Co6Zn3Si2Ge (Cmmm)

Co6Zn3Si2Ge was built from Co2ZnSi (P4/mmm) by replacing 33.3% of the Si by Ge in an ordered pattern.

The geometry is from r2SCAN (our DFT code, 500 eV cutoff) under symmetry constraints. Values from the hybrid HSE06 (our DFT code) and PBEsol (our DFT code) follow a separate relaxation.

Computing times, on virtual CPUs of a shared AMD EPYC server
Method | k-points | One run
r2SCAN (our DFT code) | 8×5×8 | 75 s on 1 CPU
PBEsol (our DFT code) | 8×5×8 | 60 s on 1 CPU
MS2 (VASP) | 8×5×8 | not given
rMS-RPBEl (VASP) | 8×5×8 | not given
HSE06 (our DFT code) | 8×5×8 | 78 s on 8 CPUs
HISS (our DFT code) | 8×5×8 | 72 s on 8 CPUs
PBEsol+DMFT (w2dynamics) | 10×6×10 | not given
One run is the wall time to compute the 12-atom cell from scratch, at fixed geometry with those k-points, plus any analysis of its bands, orbitals and charges, which differs between methods. DMFT's k-points and times are for primitive cells, which can have fewer atoms, and one run covers its bands and all the iterations of its loop.

The properties listed below are for a state with no moment on Co. HSE06 tends to make a metal's bands too wide and its moments too large, so a GGA is often nearer to measurement. The density of states is a broadened average over interpolated bands, and can be 20% or more from the value at the Fermi level itself.

The crystal is orthorhombic, Cmmm (No. 65), with a = 3.912 Å, b = 11.759 Å, c = 5.749 Å. Its sites are Ge 2c (0, 1/2, 1/2); Si 4j (0, 0.1683, 1/2); Co 4k (0, 0, 0.271), 8n (0, 0.3312, 0.272); Zn 2b (0, 1/2, 0), 4i (0, 0.1661, 0).

At 0 K, r2SCAN finds no imaginary vibration at the zone centre. Its r2SCAN energy of mixing from Co2ZnSi and Co2ZnGe in the P4/mmm structure is +11 meV/atom.

Formation energy (eV/atom): r2SCAN gives −0.159, HSE06 gives −0.022, PBEsol gives −0.340
Volume per atom (Å³): r2SCAN gives 11.02, HSE06 gives 10.99, PBEsol gives 11.00
Bulk modulus (GPa): HSE06 gives 203, PBEsol gives 201
Density of states within 0.4 eV of E_F (states/eV per atom): r2SCAN gives 0.54, HSE06 gives 0.36, PBEsol gives 0.55
Shear modulus (GPa): HSE06 gives 96, PBEsol gives 70
Debye temperature from elasticity (K): HSE06 gives 501, PBEsol gives 431

It has no band gap in r2SCAN, and the states at the Fermi level are mainly Co d. It has none in HSE06 or HISS either. Dynamical mean-field theory (PBEsol+DMFT in w2dynamics; U = 7.3 eV and J = 0.88 eV on Co d) describes the paramagnet at 600 K. Such results depend on U and J. The paramagnet is a Fermi liquid. It has a mass enhancement of 1.4 and no large unscreened d moment.